Au2Cu2InSn (I4mm)

The starting structure is that of CuAuSn (I4/mmm), with 1/2 of the Sn replaced by In in one ordered arrangement.

How was it computed?
GPAW relaxed the cell in PBEsol, with GPAW's PBE PAW data sets, plane waves to 550 eV, Gaussian smearing of 0.1 eV. A copy was also relaxed with the machine-learned potential PET-MAD-S 1.6.

Computing times, on virtual CPUs of a shared server
Method | k-points | One run
PBEsol (GPAW) | 10×10×10 | 2.8 min on 4 CPUs
PET-MAD-S 1.6 | n/a | under 1 s on 1 CPU
One run is the wall time to compute the 6-atom cell from scratch, at fixed geometry with those k-points, plus any analysis of its bands, orbitals and charges, which differs between methods.

The density of states is a broadened average over interpolated bands, and can be 20% or more from the value at the Fermi level itself.

Where are the atoms?
data_Au2Cu2InSn
_symmetry_space_group_name_H-M 'I4mm'
_symmetry_Int_Tables_number 107
_cell_length_a 3.993
_cell_length_b 3.993
_cell_length_c 13.241
_cell_angle_alpha 90
_cell_angle_beta 90
_cell_angle_gamma 90
loop_
_atom_site_label
_atom_site_fract_x
_atom_site_fract_y
_atom_site_fract_z
Cu1 0 0.5 0.4994
In1 0 0 0.3398
Sn1 0 0 0.6618
Au1 0 0 0.1308
Au2 0 0 0.8688

What does the calculation predict?
Method | Formation energy (eV/atom) | Volume per atom (Å³) | Bulk modulus (GPa) | Density of states at E_F (states/eV per atom)
PBEsol | −0.142 | 17.59 | n/a | 0.30
PET-MAD-S 1.6 | −0.087 | 17.95 | 96 | n/a

It has no band gap in PBEsol.

What is known of its stability?
At 0 K, PET-MAD-S 1.6 finds no imaginary vibration in a supercell of 24 atoms.